Crystal record: HfAgSn (P-62m)

This crystal was derived from ScAgSn (P-62m) by replacing Sc by Hf.

How was it computed?
r2SCAN: meta-GGA DFT (our DFT code), gave the structure
PBEsol: plane-wave DFT (our DFT code), relaxed for itself
PET-OMAD-S: machine-learned potential, relaxed for itself

Computing times, on virtual CPUs of a shared Intel Xeon (Granite Rapids) server
Method | k-points | One run
r2SCAN (our DFT code) | 5×5×7 | 2.3 min on 1 CPU
r2SCAN (VASP) | 5×5×7 | not given
PBEsol (our DFT code) | 5×5×7 | 1.7 min on 1 CPU
rSCAN (VASP) | 5×5×7 | not given
PET-OMAD-S | n/a | under 1 s on 1 CPU
One run is the wall time to compute the 9-atom cell from scratch, at fixed geometry with those k-points, plus any analysis of its bands, orbitals and charges, which differs between methods.

A machine-learned potential finds that this structure, once disturbed, distorts and gains at least 30 meV per atom. The density of states is a broadened average over interpolated bands, and can be 20% or more from the value at the Fermi level itself.

Where are the atoms?
The crystal is hexagonal, P-62m (No. 189), with a = 7.026 Å, c = 4.335 Å. Its sites are Hf 3f (0, 0.5704, 0); Ag 3g (0, 0.2442, 1/2); Sn 2d (1/3, 2/3, 1/2), 1a (0, 0, 0).

What does the calculation predict?
Property | r2SCAN | PBEsol | PET-OMAD-S
Formation energy (eV/atom) | −0.079 | −0.157 | −0.181
Volume per atom (Å³) | 20.59 | 20.10 | 20.11
Bulk modulus (GPa) | n/a | 117 | 109
Density of states at E_F (states/eV per atom) | 0.75 | 0.76 | n/a
Shear modulus (GPa) | n/a | 34 | 28
Debye temperature from elasticity (K) | n/a | 215 | 195

It has no band gap in r2SCAN, and the states at the Fermi level are mainly Hf d.

What is known of its stability?
At 0 K, PET-OMAD-S finds no imaginary vibration in a supercell of 18 atoms.